Relaxed structures: Ga3AlP2Sb2

The amount of Hg in Ga3AlP2Sb2 was varied, by putting it in place of one Ga atom (site 2 of 3) in cells of 64, 32 and 16 atoms. In each cell the atoms and the lattice relaxed.

Ga3AlP2Sb2 (Pmm2), relaxed in r2SCAN (our DFT code):
{"group": "Pmm2", "cell": {"a": 4.097, "b": 4.097, "c": 11.63}, "sites": [["Al", "1a", 0, 0, 0.0139], ["Ga", "1a", 0, 0, 0.5131], ["Ga", "1d", 0.5, 0.5, 0.2377], ["Ga", "1d", 0.5, 0.5, 0.7364], ["P", "1b", 0, 0.5, 0.1248], ["P", "1b", 0, 0.5, 0.6246], ["Sb", "1c", 0.5, 0, 0.3753], ["Sb", "1c", 0.5, 0, 0.8741]]}

Ga3AlP2Sb2 (Pmm2), relaxed in rev-vdW-DF2 (Quantum ESPRESSO):
{"group": "Pmm2", "cell": {"a": 4.112, "b": 4.114, "c": 11.67}, "sites": [["Al", "1a", 0, 0, 0.9861], ["Ga", "1a", 0, 0, 0.4869], ["Ga", "1d", 0.5, 0.5, 0.2632], ["Ga", "1d", 0.5, 0.5, 0.7626], ["P", "1c", 0.5, 0, 0.3752], ["P", "1c", 0.5, 0, 0.8757], ["Sb", "1b", 0, 0.5, 0.1254], ["Sb", "1b", 0, 0.5, 0.6248]]}

Ga3AlP2Sb2 (Pmm2), relaxed in GAM (VASP):
{"group": "Pmm2", "cell": {"a": 4.157, "b": 4.16, "c": 11.845}, "sites": [["Al", "1a", 0, 0, 0.985], ["Ga", "1a", 0, 0, 0.4861], ["Ga", "1d", 0.5, 0.5, 0.2629], ["Ga", "1d", 0.5, 0.5, 0.7648], ["P", "1c", 0.5, 0, 0.3746], ["P", "1c", 0.5, 0, 0.8776], ["Sb", "1b", 0, 0.5, 0.1236], ["Sb", "1b", 0, 0.5, 0.6254]]}

Ga3AlP2Sb2 (Pmm2), relaxed in r2SCAN+D3(BJ) (our DFT code):
{"group": "Pmm2", "cell": {"a": 4.076, "b": 4.077, "c": 11.574}, "sites": [["Al", "1a", 0, 0, 0.0141], ["Ga", "1a", 0, 0, 0.5132], ["Ga", "1d", 0.5, 0.5, 0.2376], ["Ga", "1d", 0.5, 0.5, 0.7363], ["P", "1b", 0, 0.5, 0.1249], ["P", "1b", 0, 0.5, 0.6246], ["Sb", "1c", 0.5, 0, 0.3753], ["Sb", "1c", 0.5, 0, 0.8741]]}

Ga3AlP2Sb2 (Pmm2), relaxed in HSE06 (our DFT code):
{"group": "Pmm2", "cell": {"a": 4.101, "b": 4.101, "c": 11.637}, "sites": [["Al", "1a", 0, 0, 0.0138], ["Ga", "1a", 0, 0, 0.5129], ["Ga", "1d", 0.5, 0.5, 0.2375], ["Ga", "1d", 0.5, 0.5, 0.7368], ["P", "1b", 0, 0.5, 0.1246], ["P", "1b", 0, 0.5, 0.6247], ["Sb", "1c", 0.5, 0, 0.3751], ["Sb", "1c", 0.5, 0, 0.8745]]}

Hg substituting for Ga (site 2 of 3) in Ga3AlP2Sb2 (Pmm2), 4.17% Hg, relaxed in r2SCAN (our DFT code):
{"group": "Fmm2", "cell": {"a": 16.278, "b": 16.44, "c": 23.446}, "sites": [["Al", "4a", 0, 0, 0.4931], ["Al", "4a", 0, 0, 0.9931], ["Al", "8b", 0.25, 0.25, 0.4925], ["Al", "8c", 0, 0.2498, 0.9931], ["Al", "8d", 0.2487, 0, 0.4934], ["Ga", "4a", 0, 0, 0.2424], ["Ga", "8b", 0.25, 0.25, 0.244], ["Ga", "8c", 0, 0.2472, 0.2427], ["Ga", "8d", 0.2477, 0, 0.7428], ["Ga", "16e", 0.1247, 0.1276, 0.6306], ["Ga", "16e", 0.1248, 0.1256, 0.3811], ["Ga", "16e", 0.1255, 0.1245, 0.1318], ["Ga", "16e", 0.126, 0.1256, 0.8824], ["Hg", "4a", 0, 0, 0.7361], ["P", "8c", 0, 0.1233, 0.1877], ["P", "8c", 0, 0.125, 0.4379], ["P", "8c", 0, 0.1252, 0.9383], ["P", "8c", 0, 0.1343, 0.6846], ["P", "16e", 0.2486, 0.1252, 0.4384], ["P", "16e", 0.2492, 0.1253, 0.6879], ["Sb", "8d", 0.1242, 0, 0.5643], ["Sb", "8d", 0.1255, 0, 0.3128], ["Sb", "8d", 0.1255, 0, 0.0631], ["Sb", "8d", 0.1258, 0, 0.8162], ["Sb", "16e", 0.1245, 0.2496, 0.8127], ["Sb", "16e", 0.1258, 0.2482, 0.0624]]}

Hg substituting for Ga (site 2 of 3) in Ga3AlP2Sb2 (Pmm2), 4.17% Hg, relaxed in PBEsol (our DFT code):
{"group": "Fmm2", "cell": {"a": 16.236, "b": 16.372, "c": 23.37}, "sites": [["Al", "4a", 0, 0, 0.493], ["Al", "4a", 0, 0, 0.9929], ["Al", "8b", 0.25, 0.25, 0.4923], ["Al", "8c", 0, 0.2498, 0.993], ["Al", "8d", 0.2487, 0, 0.4933], ["Ga", "4a", 0, 0, 0.2425], ["Ga", "8b", 0.25, 0.25, 0.2439], ["Ga", "8c", 0, 0.2473, 0.2427], ["Ga", "8d", 0.2478, 0, 0.7432], ["Ga", "16e", 0.1248, 0.1255, 0.3811], ["Ga", "16e", 0.1248, 0.1277, 0.6309], ["Ga", "16e", 0.1255, 0.1245, 0.1321], ["Ga", "16e", 0.1261, 0.1252, 0.8824], ["Hg", "4a", 0, 0, 0.7362], ["P", "8c", 0, 0.1234, 0.1877], ["P", "8c", 0, 0.1249, 0.4377], ["P", "8c", 0, 0.1252, 0.938], ["P", "8c", 0, 0.1337, 0.6847], ["P", "16e", 0.2484, 0.1251, 0.4382], ["P", "16e", 0.2492, 0.1253, 0.688], ["Sb", "8d", 0.1242, 0, 0.5644], ["Sb", "8d", 0.1253, 0, 0.3126], ["Sb", "8d", 0.1253, 0, 0.8156], ["Sb", "8d", 0.1255, 0, 0.0632], ["Sb", "16e", 0.1245, 0.2495, 0.8126], ["Sb", "16e", 0.1258, 0.2481, 0.0624]]}

Hg substituting for Ga (site 2 of 3) in Ga3AlP2Sb2 (Pmm2), 4.17% Hg, relaxed in GAM (VASP):
{"group": "Fmm2", "cell": {"a": 16.532, "b": 16.689, "c": 23.889}, "sites": [["Al", "4a", 0, 0, 0.4926], ["Al", "4a", 0, 0, 0.9926], ["Al", "8b", 0.25, 0.25, 0.4921], ["Al", "8c", 0, 0.2497, 0.9927], ["Al", "8d", 0.2488, 0, 0.4929], ["Ga", "4a", 0, 0, 0.2417], ["Ga", "8b", 0.25, 0.25, 0.2437], ["Ga", "8c", 0, 0.2472, 0.242], ["Ga", "8d", 0.248, 0, 0.742], ["Ga", "16e", 0.1246, 0.1277, 0.6302], ["Ga", "16e", 0.1248, 0.1258, 0.3825], ["Ga", "16e", 0.1256, 0.1244, 0.1313], ["Ga", "16e", 0.126, 0.1257, 0.8837], ["Hg", "4a", 0, 0, 0.7354], ["P", "8c", 0, 0.1232, 0.1871], ["P", "8c", 0, 0.1251, 0.4392], ["P", "8c", 0, 0.1252, 0.9395], ["P", "8c", 0, 0.1346, 0.6839], ["P", "16e", 0.2486, 0.1253, 0.4396], ["P", "16e", 0.2492, 0.1254, 0.6874], ["Sb", "8d", 0.1242, 0, 0.563], ["Sb", "8d", 0.1254, 0, 0.3136], ["Sb", "8d", 0.1255, 0, 0.0619], ["Sb", "8d", 0.1262, 0, 0.817], ["Sb", "16e", 0.1243, 0.2497, 0.813], ["Sb", "16e", 0.1258, 0.2484, 0.0613]]}

Hg substituting for Ga (site 2 of 3) in Ga3AlP2Sb2 (Pmm2), 4.17% Hg, relaxed in r2SCAN+D3(BJ) (our DFT code):
{"group": "Fmm2", "cell": {"a": 16.201, "b": 16.354, "c": 23.332}, "sites": [["Al", "4a", 0, 0, 0.4931], ["Al", "4a", 0, 0, 0.993], ["Al", "8b", 0.25, 0.25, 0.4924], ["Al", "8c", 0, 0.2499, 0.9931], ["Al", "8d", 0.2487, 0, 0.4933], ["Ga", "4a", 0, 0, 0.2424], ["Ga", "8b", 0.25, 0.25, 0.2439], ["Ga", "8c", 0, 0.2471, 0.2427], ["Ga", "8d", 0.2477, 0, 0.7429], ["Ga", "16e", 0.1248, 0.1276, 0.6307], ["Ga", "16e", 0.1248, 0.1255, 0.3811], ["Ga", "16e", 0.1255, 0.1245, 0.1319], ["Ga", "16e", 0.126, 0.1255, 0.8824], ["Hg", "4a", 0, 0, 0.736], ["P", "8c", 0, 0.1233, 0.1877], ["P", "8c", 0, 0.1249, 0.4378], ["P", "8c", 0, 0.1252, 0.9382], ["P", "8c", 0, 0.1343, 0.6846], ["P", "16e", 0.2485, 0.1251, 0.4383], ["P", "16e", 0.2492, 0.1253, 0.6879], ["Sb", "8d", 0.1242, 0, 0.5643], ["Sb", "8d", 0.1254, 0, 0.3127], ["Sb", "8d", 0.1255, 0, 0.0631], ["Sb", "8d", 0.1257, 0, 0.8161], ["Sb", "16e", 0.1245, 0.2496, 0.8127], ["Sb", "16e", 0.1258, 0.2482, 0.0623]]}

Hg substituting for Ga (site 2 of 3) in Ga3AlP2Sb2 (Pmm2), 4.17% Hg, relaxed in HSE06 (our DFT code):
{"group": "Fmm2", "cell": {"a": 16.284, "b": 16.46, "c": 23.472}, "sites": [["Al", "4a", 0, 0, 0.4932], ["Al", "4a", 0, 0, 0.9932], ["Al", "8b", 0.25, 0.25, 0.4926], ["Al", "8c", 0, 0.2499, 0.9932], ["Al", "8d", 0.2488, 0, 0.4934], ["Ga", "4a", 0, 0, 0.2423], ["Ga", "8b", 0.25, 0.25, 0.2441], ["Ga", "8c", 0, 0.2473, 0.2427], ["Ga", "8d", 0.2475, 0, 0.7424], ["Ga", "16e", 0.1246, 0.1276, 0.6303], ["Ga", "16e", 0.1249, 0.1257, 0.3812], ["Ga", "16e", 0.1254, 0.1245, 0.1315], ["Ga", "16e", 0.1259, 0.1259, 0.8826], ["Hg", "4a", 0, 0, 0.7365], ["P", "8c", 0, 0.1234, 0.1876], ["P", "8c", 0, 0.1249, 0.438], ["P", "8c", 0, 0.1253, 0.9385], ["P", "8c", 0, 0.1339, 0.6847], ["P", "16e", 0.2487, 0.1252, 0.4385], ["P", "16e", 0.2492, 0.1254, 0.6877], ["Sb", "8d", 0.1243, 0, 0.564], ["Sb", "8d", 0.1255, 0, 0.063], ["Sb", "8d", 0.1257, 0, 0.3131], ["Sb", "8d", 0.1259, 0, 0.8166], ["Sb", "16e", 0.1244, 0.2497, 0.8128], ["Sb", "16e", 0.1258, 0.2483, 0.0622]]}

Hg substituting for Ga (site 2 of 3) in Ga3AlP2Sb2 (Pmm2), 8.33% Hg, relaxed in r2SCAN (our DFT code):
{"group": "Fmm2", "cell": {"a": 8.236, "b": 16.224, "c": 23.603}, "sites": [["Al", "4a", 0, 0, 0.4941], ["Al", "4a", 0, 0, 0.9924], ["Al", "8c", 0, 0.2488, 0.4929], ["Ga", "4a", 0, 0, 0.2413], ["Ga", "8c", 0, 0.2483, 0.7435], ["Ga", "16e", 0.2454, 0.1252, 0.1308], ["Ga", "16e", 0.2491, 0.1258, 0.3824], ["Hg", "4a", 0, 0, 0.7371], ["P", "8b", 0.25, 0.25, 0.188], ["P", "8b", 0.25, 0.25, 0.4391], ["P", "8d", 0.2363, 0, 0.1842], ["P", "8d", 0.2483, 0, 0.4384], ["Sb", "8c", 0, 0.1245, 0.313], ["Sb", "8c", 0, 0.125, 0.5644], ["Sb", "8c", 0, 0.1258, 0.8162], ["Sb", "8c", 0, 0.1263, 0.0613]]}

Hg substituting for Ga (site 2 of 3) in Ga3AlP2Sb2 (Pmm2), 8.33% Hg, relaxed in PBEsol (our DFT code):
{"group": "Fmm2", "cell": {"a": 8.212, "b": 16.155, "c": 23.528}, "sites": [["Al", "4a", 0, 0, 0.4941], ["Al", "4a", 0, 0, 0.9922], ["Al", "8c", 0, 0.2487, 0.4927], ["Ga", "4a", 0, 0, 0.2414], ["Ga", "8c", 0, 0.2481, 0.7436], ["Ga", "16e", 0.2451, 0.1253, 0.131], ["Ga", "16e", 0.2492, 0.1258, 0.3824], ["Hg", "4a", 0, 0, 0.7366], ["P", "8b", 0.25, 0.25, 0.1881], ["P", "8b", 0.25, 0.25, 0.4389], ["P", "8d", 0.237, 0, 0.1845], ["P", "8d", 0.2482, 0, 0.4383], ["Sb", "8c", 0, 0.1246, 0.313], ["Sb", "8c", 0, 0.125, 0.816], ["Sb", "8c", 0, 0.1251, 0.5647], ["Sb", "8c", 0, 0.1263, 0.0613]]}

Hg substituting for Ga (site 2 of 3) in Ga3AlP2Sb2 (Pmm2), 8.33% Hg, relaxed in GAM (VASP):
{"group": "Fmm2", "cell": {"a": 8.361, "b": 16.495, "c": 24.059}, "sites": [["Al", "4a", 0, 0, 0.4934], ["Al", "4a", 0, 0, 0.9922], ["Al", "8c", 0, 0.2491, 0.4925], ["Ga", "4a", 0, 0, 0.2401], ["Ga", "8c", 0, 0.2489, 0.7431], ["Ga", "16e", 0.2456, 0.125, 0.1305], ["Ga", "16e", 0.2495, 0.1259, 0.3839], ["Hg", "4a", 0, 0, 0.7366], ["P", "8b", 0.25, 0.25, 0.1874], ["P", "8b", 0.25, 0.25, 0.4403], ["P", "8d", 0.2361, 0, 0.1836], ["P", "8d", 0.2487, 0, 0.4396], ["Sb", "8c", 0, 0.124, 0.3135], ["Sb", "8c", 0, 0.125, 0.563], ["Sb", "8c", 0, 0.1261, 0.8168], ["Sb", "8c", 0, 0.1264, 0.0603]]}

Hg substituting for Ga (site 2 of 3) in Ga3AlP2Sb2 (Pmm2), 8.33% Hg, relaxed in r2SCAN+D3(BJ) (our DFT code):
{"group": "Fmm2", "cell": {"a": 8.196, "b": 16.136, "c": 23.493}, "sites": [["Al", "4a", 0, 0, 0.4941], ["Al", "4a", 0, 0, 0.9923], ["Al", "8c", 0, 0.2487, 0.4928], ["Ga", "4a", 0, 0, 0.2414], ["Ga", "8c", 0, 0.2482, 0.7435], ["Ga", "16e", 0.2452, 0.1253, 0.1309], ["Ga", "16e", 0.249, 0.1258, 0.3824], ["Hg", "4a", 0, 0, 0.7368], ["P", "8b", 0.25, 0.25, 0.1881], ["P", "8b", 0.25, 0.25, 0.439], ["P", "8d", 0.2361, 0, 0.1842], ["P", "8d", 0.2482, 0, 0.4384], ["Sb", "8c", 0, 0.1246, 0.313], ["Sb", "8c", 0, 0.125, 0.5645], ["Sb", "8c", 0, 0.1256, 0.8162], ["Sb", "8c", 0, 0.1264, 0.0613]]}

Hg substituting for Ga (site 2 of 3) in Ga3AlP2Sb2 (Pmm2), 8.33% Hg, relaxed in HSE06 (our DFT code):
{"group": "Fmm2", "cell": {"a": 8.27, "b": 16.179, "c": 23.626}, "sites": [["Al", "4a", 0, 0, 0.4941], ["Al", "4a", 0, 0, 0.9923], ["Al", "8c", 0, 0.2489, 0.4929], ["Ga", "4a", 0, 0, 0.2407], ["Ga", "8c", 0, 0.2481, 0.743], ["Ga", "16e", 0.2455, 0.1251, 0.1302], ["Ga", "16e", 0.2488, 0.1257, 0.3825], ["Hg", "4a", 0, 0, 0.7367], ["P", "8b", 0.25, 0.25, 0.1879], ["P", "8b", 0.25, 0.25, 0.4394], ["P", "8d", 0.237, 0, 0.1846], ["P", "8d", 0.2482, 0, 0.4388], ["Sb", "8c", 0, 0.1247, 0.3134], ["Sb", "8c", 0, 0.1251, 0.5644], ["Sb", "8c", 0, 0.1256, 0.8169], ["Sb", "8c", 0, 0.1262, 0.0614]]}

Hg substituting for Ga (site 2 of 3) in Ga3AlP2Sb2 (Pmm2), 16.7% Hg, relaxed in r2SCAN (our DFT code):
16
Lattice="-3.9976 4.1635 0 -3.9976 -4.1635 0 3.9976 0 11.9492" pbc="T T T"
Al 0 0 0.117
Al -3.998 0 0.205
P -3.998 -2.113 1.426
P -3.998 2.113 1.426
Ga -1.999 -2.082 2.777
Ga -1.999 2.082 2.777
Sb -5.912 0 4.359
Sb -2.083 0 4.359
Ga -3.998 0 6.252
Hg 0 0 6.259
P 0 -2.174 7.539
P 0 2.174 7.539
Ga -1.999 -2.082 8.863
Ga -1.999 2.082 8.863
Sb -1.959 0 10.442
Sb 1.959 0 10.442

Hg substituting for Ga (site 2 of 3) in Ga3AlP2Sb2 (Pmm2), 16.7% Hg, relaxed in PBEsol (our DFT code):
16
Lattice="-3.979 4.1484 0 -3.979 -4.1484 0 3.979 0 11.9095" pbc="T T T"
Al 0 0 0.117
Al -3.979 0 0.217
P -3.979 -2.108 1.425
P -3.979 2.108 1.425
Ga -1.99 -2.074 2.77
Ga -1.99 2.074 2.77
Sb -5.887 0 4.351
Sb -2.071 0 4.351
Ga -3.979 0 6.232
Hg 0 0 6.231
P 0 -2.156 7.506
P 0 2.156 7.506
Ga -1.99 -2.074 8.829
Ga -1.99 2.074 8.829
Sb -1.947 0 10.404
Sb 1.947 0 10.404

Hg substituting for Ga (site 2 of 3) in Ga3AlP2Sb2 (Pmm2), 16.7% Hg, relaxed in rev-vdW-DF2 (Quantum ESPRESSO):
16
Lattice="-4.014 4.177 0 -4.014 -4.177 0 4.014 0 12.0035" pbc="T T T"
Al 0 0 0.112
Al -4.014 0 0.211
P -4.014 -2.122 1.425
P -4.014 2.122 1.425
Ga -2.007 -2.088 2.785
Ga -2.007 2.088 2.785
Sb -5.937 0 4.378
Sb -2.091 0 4.378
Ga -4.014 0 6.279
Hg 0 0 6.283
P 0 -2.179 7.576
P 0 2.179 7.576
Ga -2.007 -2.088 8.909
Ga -2.007 2.088 8.909
Sb -1.965 0 10.497
Sb 1.965 0 10.497

Hg substituting for Ga (site 2 of 3) in Ga3AlP2Sb2 (Pmm2), 16.7% Hg, relaxed in GAM (VASP):
16
Lattice="-4.0647 4.2248 0 -4.0647 -4.2248 0 4.0647 0 12.212" pbc="T T T"
Al 0 0 0.133
Al -4.065 0 0.207
P -4.065 -2.145 1.425
P -4.065 2.145 1.425
Ga -2.032 -2.112 2.791
Ga -2.032 2.112 2.791
Sb -5.969 0 4.433
Sb -2.16 0 4.433
Hg 0 0 6.378
Ga -4.065 0 6.451
P 0 -2.201 7.732
P 0 2.201 7.732
Ga -2.032 -2.112 9.072
Ga -2.032 2.112 9.072
Sb -1.997 0 10.705
Sb 1.997 0 10.705

Hg substituting for Ga (site 2 of 3) in Ga3AlP2Sb2 (Pmm2), 16.7% Hg, relaxed in r2SCAN+D3(BJ) (our DFT code):
16
Lattice="-3.9738 4.143 0 -3.9738 -4.143 0 3.9738 0 11.8956" pbc="T T T"
Al 0 0 0.116
Al -3.974 0 0.21
P -3.974 -2.104 1.42
P -3.974 2.104 1.42
Ga -1.987 -2.072 2.765
Ga -1.987 2.072 2.765
Sb -5.877 0 4.341
Sb -2.071 0 4.341
Ga -3.974 0 6.222
Hg 0 0 6.232
P 0 -2.164 7.504
P 0 2.164 7.504
Ga -1.987 -2.072 8.822
Ga -1.987 2.072 8.822
Sb -1.946 0 10.394
Sb 1.946 0 10.394

Hg substituting for Ga (site 2 of 3) in Ga3AlP2Sb2 (Pmm2), 16.7% Hg, relaxed in HSE06 (our DFT code):
16
Lattice="-4.0143 4.1601 0 -4.0143 -4.1601 0 4.0143 0 11.9398" pbc="T T T"
Al 0 0 0.116
Al -4.014 0 0.201
P -4.014 -2.11 1.426
P -4.014 2.11 1.426
Ga -2.007 -2.08 2.771
Ga -2.007 2.08 2.771
Sb -5.939 0 4.359
Sb -2.09 0 4.359
Ga -4.014 0 6.243
Hg 0 0 6.236
P 0 -2.166 7.534
P 0 2.166 7.534
Ga -2.007 -2.08 8.857
Ga -2.007 2.08 8.857
Sb -1.97 0 10.444
Sb 1.97 0 10.444
